Monoclinic Cd2Zn3S3Te2 from first principles

The starting structure is that of ZnS (F-43m), with 2/5 of the Zn replaced by Cd and 2/5 of the S replaced by Te in one ordered arrangement.

We optimised the atoms and lattice with plane-wave HSE06 in our DFT code, keeping the symmetry. We then ran r2SCAN+SOC (our DFT code) on the result. For comparison we relaxed it with r2SCAN (our DFT code).

Computing times, on virtual CPUs of a shared AMD EPYC server
Method | k-points | One run
HSE06 (our DFT code) | 8×8×8 | 78 s on 16 CPUs
r2SCAN (our DFT code) | 8×8×8 | 3.4 min on 2 CPUs
mBEEF (VASP) | 8×8×8 | not given
r2SCAN+SOC (our DFT code) | 8×8×8 | 2.6 min on 8 CPUs
DD-r2SCANH (our DFT code) | 4×4×4 | 77 s on 4 CPUs
One run is the wall time to compute the 10-atom cell from scratch, at fixed geometry with those k-points, plus any analysis of its bands, orbitals and charges, which differs between methods. One run of DD-r2SCANH (our DFT code) leaves out the run for its permittivity.

The formation energy's elemental references include the S8 molecule.

data_Cd2Zn3S3Te2
_symmetry_space_group_name_H-M 'Cm'
_symmetry_Int_Tables_number 8
_cell_length_a 13.765
_cell_length_b 4.155
_cell_length_c 10.2
_cell_angle_alpha 90
_cell_angle_beta 119.63
_cell_angle_gamma 90
loop_
_atom_site_label
_atom_site_fract_x
_atom_site_fract_y
_atom_site_fract_z
S1 0.5982 0 0.1316
S2 0.8262 0 0.9945
S3 0.3768 0 0.33
Zn1 0.0053 0 0.0141
Zn2 0.7916 0 0.2023
Zn3 0.4003 0 0.574
Cd1 0.5739 0 0.3654
Cd2 0.2269 0 0.8395
Te1 0.999 0 0.7491
Te2 0.2018 0 0.5496

Method | Band gap (eV) | Formation energy (eV/atom) | Volume per atom (Å³) | Harmonic-mean electron mass (m_e)
HSE06 | 1.46 | −0.731 | 25.36 | n/a
r2SCAN | 1.06 | −0.730 | 25.04 | 0.138
r2SCAN+SOC | 1.01 | n/a | n/a | n/a

In HSE06 the gap is indirect. Local-orbital PBEsol in the program GPAW disagrees on the band gap, giving 0.49 eV. PBEsol in our DFT code disagrees on the band gap, giving 0.55 eV.

At 0 K, the machine-learned potential PET-OMat-S finds no imaginary vibration in a supercell of 80 atoms.